Monoclinic CdIn2Se2S2 from first principles

This crystal was built from CdIn2Se4 (I-4) by replacing 50% of the Se by S in an ordered pattern.

How was it computed?
Structure relaxed by r2SCAN in the program VASP. Also run on that structure: the hybrid HSE06 (VASP). Relaxed separately: PBEsol (VASP) and the machine-learned potential MACE-MPA-0+D3(BJ).

Computing times, on virtual CPUs of a shared Intel Xeon server
Method | k-points | One run
r2SCAN (VASP) | 6×6×6 | not given
r2SCAN (GPAW) | 6×6×6 | 8.3 min on 4 CPUs
PBEsol (VASP) | 6×6×6 | not given
rSCAN (VASP) | 6×6×6 | not given
HSE06 (VASP) | 3×3×3 | not given
MACE-MPA-0+D3(BJ) | n/a | under 1 s on 1 CPU
One run is the wall time to compute the 7-atom cell from scratch, at fixed geometry with those k-points, plus any analysis of its bands, orbitals and charges, which differs between methods.

The formation energy's elemental references include the S8 molecule.

Where are the atoms?
The crystal is monoclinic (C2). Its primitive cell in extended XYZ format, in Å:
7
Lattice="2.9346 -2.97 -5.6894 -2.9346 2.97 -5.6894 2.8769 2.9122 5.6894" pbc="T T T"
Se 1.3 4.247 1.549
Se 1.577 -1.335 -4.14
S 1.372 1.443 -7.208
S 1.505 1.469 -1.518
Cd 0 0 -0.06
In 0 0 -5.718
In -0.029 2.941 -2.818

Cd has 2 S at 2.56 and 2 Se at 2.67 Å; In has 2 S at 2.49 and 2 Se at 2.59 to 2.60 Å.

What is known of its stability?
At 0 K, MACE-MPA-0+D3(BJ) finds no imaginary vibration in a supercell of 56 atoms.

What does the calculation predict?
Property | r2SCAN | HSE06 | PBEsol | MACE-MPA-0+D3(BJ)
Band gap (eV) | 1.66 | 2.14 | 1.07 | n/a
Formation energy (eV/atom) | −0.751 | n/a | −0.559 | −0.617
Volume per atom (Å³) | 27.78 | n/a | 26.71 | 27.05
Bulk modulus (GPa) | n/a | n/a | n/a | 35
Harmonic-mean electron mass (m_e) | 0.180 | n/a | 0.133 | n/a
Harmonic-mean hole mass (m_e) | 0.41 | n/a | 0.28 | n/a

In r2SCAN the gap is direct; the valence edge is mainly Se p and S p.